Relaxed structures: FeCoPt4Ni4

In FeCoPt4Ni4, every Co atom was replaced by Mn or Ru. Each began in the structure of FeCoPt4Ni4, and the atoms and the lattice relaxed within its symmetry.

FeCoPt4Ni4 (P4mm), spin-polarized, relaxed in PBEsol:
{"group": "P4mm", "cell": {"a": 2.654, "c": 17.769}, "sites": [["Co", "1b", 0.5, 0.5, 0.6955], ["Fe", "1a", 0, 0, 0.3996], ["Ni", "1b", 0.5, 0.5, 0.1044], ["Ni", "1b", 0.5, 0.5, 0.3098], ["Ni", "1b", 0.5, 0.5, 0.4894], ["Ni", "1b", 0.5, 0.5, 0.901], ["Pt", "1a", 0, 0, 0.003], ["Pt", "1a", 0, 0, 0.2059], ["Pt", "1a", 0, 0, 0.594], ["Pt", "1a", 0, 0, 0.7976]]}

FeCoPt4Ni4 (P4mm), spin-polarized, relaxed in HSE06:
{"group": "P4mm", "cell": {"a": 2.75, "c": 17.576}, "sites": [["Co", "1b", 0.5, 0.5, 0.6934], ["Fe", "1a", 0, 0, 0.3986], ["Ni", "1b", 0.5, 0.5, 0.107], ["Ni", "1b", 0.5, 0.5, 0.3107], ["Ni", "1b", 0.5, 0.5, 0.4863], ["Ni", "1b", 0.5, 0.5, 0.902], ["Pt", "1a", 0, 0, 0.0043], ["Pt", "1a", 0, 0, 0.209], ["Pt", "1a", 0, 0, 0.5883], ["Pt", "1a", 0, 0, 0.8004]]}

FeCoPt4Ni4 (P4mm), spin-polarized, relaxed in HSE12s:
{"group": "P4mm", "cell": {"a": 2.828, "c": 17.113}, "sites": [["Co", "1b", 0.5, 0.5, 0.6949], ["Fe", "1a", 0, 0, 0.3987], ["Ni", "1b", 0.5, 0.5, 0.1057], ["Ni", "1b", 0.5, 0.5, 0.3073], ["Ni", "1b", 0.5, 0.5, 0.4903], ["Ni", "1b", 0.5, 0.5, 0.9016], ["Pt", "1a", 0, 0, 0.0034], ["Pt", "1a", 0, 0, 0.2074], ["Pt", "1a", 0, 0, 0.59], ["Pt", "1a", 0, 0, 0.8008]]}

FeMnPt4Ni4 (P4mm), spin-polarized, not the ground state, relaxed in PBEsol:
{"group": "P4mm", "cell": {"a": 2.664, "c": 17.768}, "sites": [["Fe", "1a", 0, 0, 0.3988], ["Mn", "1b", 0.5, 0.5, 0.6955], ["Ni", "1b", 0.5, 0.5, 0.1048], ["Ni", "1b", 0.5, 0.5, 0.3093], ["Ni", "1b", 0.5, 0.5, 0.4875], ["Ni", "1b", 0.5, 0.5, 0.903], ["Pt", "1a", 0, 0, 0.004], ["Pt", "1a", 0, 0, 0.2058], ["Pt", "1a", 0, 0, 0.5923], ["Pt", "1a", 0, 0, 0.7991]]}

FeMnPt4Ni4 (P4mm), spin-polarized, not the ground state, relaxed in HSE06:
{"group": "P4mm", "cell": {"a": 2.805, "c": 17.228}, "sites": [["Fe", "1a", 0, 0, 0.3969], ["Mn", "1b", 0.5, 0.5, 0.6934], ["Ni", "1b", 0.5, 0.5, 0.1079], ["Ni", "1b", 0.5, 0.5, 0.31], ["Ni", "1b", 0.5, 0.5, 0.4837], ["Ni", "1b", 0.5, 0.5, 0.9045], ["Pt", "1a", 0, 0, 0.006], ["Pt", "1a", 0, 0, 0.2092], ["Pt", "1a", 0, 0, 0.585], ["Pt", "1a", 0, 0, 0.8036]]}

FeRuPt4Ni4 (P4mm), spin-polarized, relaxed in HSE06:
{"group": "P4mm", "cell": {"a": 2.719, "c": 17.952}, "sites": [["Fe", "1a", 0, 0, 0.397], ["Ni", "1b", 0.5, 0.5, 0.108], ["Ni", "1b", 0.5, 0.5, 0.3106], ["Ni", "1b", 0.5, 0.5, 0.4836], ["Ni", "1b", 0.5, 0.5, 0.9052], ["Pt", "1a", 0, 0, 0.0065], ["Pt", "1a", 0, 0, 0.2091], ["Pt", "1a", 0, 0, 0.5872], ["Pt", "1a", 0, 0, 0.7995], ["Ru", "1b", 0.5, 0.5, 0.6933]]}

FeRuPt4Ni4 (P4mm), spin-polarized, relaxed in HSE12s (doubtful):
{"group": "P4mm", "cell": {"a": 2.797, "c": 17.64}, "sites": [["Fe", "1a", 0, 0, 0.3964], ["Ni", "1b", 0.5, 0.5, 0.1072], ["Ni", "1b", 0.5, 0.5, 0.3059], ["Ni", "1b", 0.5, 0.5, 0.4854], ["Ni", "1b", 0.5, 0.5, 0.9066], ["Pt", "1a", 0, 0, 0.0069], ["Pt", "1a", 0, 0, 0.2076], ["Pt", "1a", 0, 0, 0.5851], ["Pt", "1a", 0, 0, 0.8047], ["Ru", "1b", 0.5, 0.5, 0.6942]]}
